Hexagonal Zr3Pt2AuAl3 from first principles

The starting structure is a calculated one from the Open Quantum Materials Database.

How was it computed?
r2SCAN: meta-GGA DFT (our DFT code), gave the structure
HSE06: hybrid DFT (our DFT code), at the r2SCAN geometry
PBEsol: plane-wave DFT (our DFT code), relaxed for itself
PET-MAD-S 1.6: machine-learned potential, relaxed for itself

Computing times, on virtual CPUs of a shared AMD EPYC server
Method | k-points | One run
r2SCAN (our DFT code) | 5×5×7 | 32 s on 1 CPU
r2SCAN (VASP) | 5×5×7 | not given
PBEsol (our DFT code) | 5×5×7 | 33 s on 1 CPU
r2SCAN+SOC (our DFT code) | 5×5×7 | 83 s on 1 CPU
HSE06 (our DFT code) | 5×5×7 | 62 s on 4 CPUs
HSE12s (our DFT code) | 5×5×7 | 79 s on 4 CPUs
PET-MAD-S 1.6 | n/a | under 1 s on 1 CPU
One run is the wall time to compute the 9-atom cell from scratch, at fixed geometry with those k-points, plus any analysis of its bands, orbitals and charges, which differs between methods.

HSE06 tends to make a metal's bands too wide and its moments too large, so a GGA is often nearer to measurement. The density of states is a broadened average over interpolated bands, and can be 20% or more from the value at the Fermi level itself.

Where are the atoms?
Hexagonal, P-62m (No. 189), with a = 6.835 Å, c = 4.012 Å
Al 3g (0, 0.7463, 1/2)
Zr 3f (0, 0.4203, 0)
Pt 2d (1/3, 2/3, 1/2)
Au 1a (0, 0, 0)

What does the calculation predict?
Property | r2SCAN | HSE06 | PBEsol | PET-MAD-S 1.6
Formation energy (eV/atom) | −0.974 | n/a | −0.904 | −0.970
Volume per atom (Å³) | 18.04 | n/a | 17.73 | 18.02
Bulk modulus (GPa) | n/a | n/a | 158 | 149
Density of states at E_F (states/eV per atom) | 0.46 | 0.36 | 0.51 | n/a
Shear modulus (GPa) | n/a | n/a | 63 | 52
Debye temperature from elasticity (K) | n/a | n/a | 324 | 296
Highest phonon at Γ (cm⁻¹) | n/a | n/a | 332 | 299

It has no band gap in r2SCAN. It has none in HSE06 or HSE12s either. The force field EAM has no result, as it relaxes the parent to another structure.

What is known of its stability?
At 0 K, PBEsol finds no imaginary vibration at the zone centre, though PET-MAD-S 1.6 finds it unstable, with imaginary vibration in a supercell of 18 atoms (down to 49i cm⁻¹).